Computed properties of AuNi2Sn (Ama2)

AuNi2Sn was modelled from AuCu2Sn (Ama2; itself made from Cu3Sn by substitution) by replacing Cu by Ni.

Method
The geometry is from PBEsol (VASP, 500 eV cutoff) under symmetry constraints. Values from the machine-learned potential SevenNet-l3i5 follow a separate relaxation.

Computing times, on virtual CPUs of a shared server
Method | k-points | One run
PBEsol (VASP) | 9×8×8 | 2.2 min on 2 CPUs
SevenNet-l3i5 | n/a | under 1 s on 1 CPU
One run is the wall time to compute the 8-atom cell from scratch, at fixed geometry with those k-points, plus any analysis of its bands, orbitals and charges, which differs between methods.

The density of states is a broadened average over interpolated bands, and can be 20% or more from the value at the Fermi level itself. The properties listed below are for a state with no moment on Ni.

Structure
{"space_group": "Ama2 (No. 40)", "abc_angstrom": [4.424, 9.738, 5.373], "angles": [90, 90, 90], "sites": [["Ni", "4b", 0.25, 0.0785, 0.7486], ["Ni", "4b", 0.75, 0.1726, 0.001], ["Sn", "4b", 0.25, 0.3352, 0.0208], ["Au", "4b", 0.25, 0.0832, 0.2296]]}

Properties
Formation energy (eV/atom): PBEsol gives −0.081, SevenNet-l3i5 gives −0.060
Volume per atom (Å³): PBEsol gives 14.47, SevenNet-l3i5 gives 15.26
Bulk modulus (GPa): SevenNet-l3i5 gives 126
Density of states at E_F (states/eV per atom): PBEsol gives 0.65

It has no band gap in PBEsol, and the states at the Fermi level are mainly Ni d.

Stability
At 0 K, SevenNet-l3i5 finds a vibration that is very soft or unstable.